Relaxed structures: GaAs

Films of GaAs were cut with (10-10) or (11-20) faces. Each has the bulk's composition, and bare surfaces. The in-plane lattice was held at the bulk's, and all atoms relaxed.

The (10-10) surface of GaAs (P63mc), 13.8 Å film, relaxed in PBEsol:
16
Lattice="3.9884 0 0 0 6.5725 0 0 0 24.5136" pbc="T T F"
As 1.994 4.011 6.241
Ga 1.994 6.234 7.034
As 0 0.908 7.646
Ga 0 3.435 7.564
As 0 4.145 9.927
Ga 0 0.034 9.981
As 1.994 0.875 11.121
Ga 1.994 3.336 11.083
Ga 1.994 0.05 13.431
As 1.994 4.161 13.392
Ga 0 3.32 14.533
As 0 0.859 14.587
As 0 4.194 16.867
Ga 0 0.149 16.95
Ga 1.994 2.947 17.479
As 1.994 0.725 18.272

The (11-20) surface of GaAs (P63mc), 12.0 Å film, relaxed in PBEsol:
24
Lattice="6.5725 0 0 0 6.9082 0 0 0 22.9711" pbc="T T F"
As 4.099 1.264 6.292
As 0.813 5.644 6.292
Ga 6.352 0.789 6.983
Ga 3.065 6.119 6.983
Ga 3.345 2.251 8.411
Ga 0.059 4.657 8.411
As 0.875 2.332 8.5
As 4.161 4.577 8.5
As 4.157 1.15 10.46
Ga 0.048 1.163 10.513
Ga 3.335 5.745 10.513
As 0.871 5.758 10.46
As 0.871 2.304 12.511
Ga 3.335 2.291 12.458
Ga 0.048 4.617 12.458
As 4.157 4.604 12.511
As 4.161 1.123 14.471
As 0.875 5.786 14.471
Ga 0.059 1.203 14.56
Ga 3.345 5.705 14.56
Ga 3.065 2.665 15.988
Ga 6.352 4.243 15.988
As 0.813 2.19 16.679
As 4.099 4.718 16.679
